Relaxed structures: SiGe

Films of SiGe with (001) faces were cut to different thicknesses. Hydrogen caps every broken bond. Indices refer to the conventional cell of the ordered crystal (C2/m). On the cubic axes of the simpler crystal in which Si and Ge aren't told apart, (001) is of the type {311}. The in-plane lattice was held at the bulk's, and all atoms relaxed.

SiGe (C2/m), relaxed in PBEsol (GPAW):
{"group": "C2/m", "cell": {"a": 13.035, "b": 3.933, "c": 6.795, "beta": 100.07}, "sites": [["Ge", "4i", 0.0332, 0.5, 0.841], ["Ge", "4i", 0.2166, 0, 0.4026], ["Si", "4i", 0.0294, 0, 0.3463], ["Si", "4i", 0.2208, 0.5, 0.9101]]}

The (001) surface of SiGe (C2/m), 6.7 Å film, hydrogen-capped, relaxed in PBEsol (GPAW) (doubtful: the cell's symmetry or starting geometry may have kept it from a lower structure):
14
Lattice="6.8098 0.0007 0 -1.136 3.7672 0 0 0 20.2108" pbc="T T F"
H 0.412 0.125 6.507
H 3.438 2.286 6.564
H 2.992 3.716 6.596
Ge 3.379 1.009 7.437
Si 1.118 0.339 7.824
Ge -0.027 2.048 9.051
Si 4.524 1.366 9.507
Si 3.426 3.089 10.704
Ge 1.167 2.406 11.16
Si 1.157 0.348 12.387
Ge 4.571 3.445 12.773
H 4.958 0.739 13.615
H 4.511 2.169 13.647
H 1.864 0.562 13.704

The (001) surface of SiGe (C2/m), 13.4 Å film, hydrogen-capped, relaxed in PBEsol (GPAW) (doubtful: the cell's symmetry or starting geometry may have kept it from a lower structure):
22
Lattice="6.8098 0.0007 0 -1.136 3.7672 0 0 0 26.9018" pbc="T T F"
H 0.407 0.125 6.511
H 3.433 2.288 6.568
H 2.989 3.718 6.598
Ge 3.374 1.01 7.441
Si 1.114 0.339 7.828
Ge -0.032 2.048 9.056
Si 4.519 1.367 9.513
Si 3.424 3.092 10.712
Ge 1.162 2.407 11.173
Si 1.164 0.352 12.424
Ge 4.564 3.433 12.801
Ge 4.523 1.365 14.101
Si 2.25 0.679 14.478
Ge 1.116 2.391 15.728
Si 5.663 1.707 16.19
Si 4.569 3.431 17.389
Ge 2.309 2.75 17.846
Si 2.299 0.692 19.074
Ge 0.04 0.02 19.461
H 6.098 1.081 20.304
H 5.655 2.51 20.334
H 3.007 0.906 20.391

The (001) surface of SiGe (C2/m), 20.1 Å film, hydrogen-capped, relaxed in PBEsol (GPAW) (doubtful: the cell's symmetry or starting geometry may have kept it from a lower structure):
30
Lattice="6.8098 0.0007 0 -1.136 3.7672 0 0 0 33.5929" pbc="T T F"
H 0.419 0.129 6.514
H 3.443 2.298 6.577
H 3.002 3.728 6.6
Ge 3.385 1.017 7.446
Si 1.126 0.343 7.832
Ge -0.022 2.052 9.06
Si 4.529 1.371 9.518
Si 3.433 3.095 10.716
Ge 1.17 2.41 11.177
Si 1.169 0.355 12.427
Ge 4.57 3.436 12.806
Ge 4.525 1.367 14.105
Si 2.251 0.68 14.482
Ge 1.113 2.392 15.733
Si 5.66 1.709 16.197
Si 4.565 3.433 17.396
Ge 2.302 2.75 17.86
Si 2.3 0.694 19.11
Ge 0.027 0.007 19.488
Ge 5.656 1.706 20.787
Si 3.382 1.019 21.166
Ge 2.245 2.731 22.416
Si -0.017 2.047 22.877
Si 0.023 0.003 24.075
Ge 3.437 3.09 24.533
Si 3.426 1.031 25.761
Ge 1.167 0.357 26.147
H 0.413 1.413 26.993
H -0.027 2.843 27.016
H 4.132 1.245 27.079
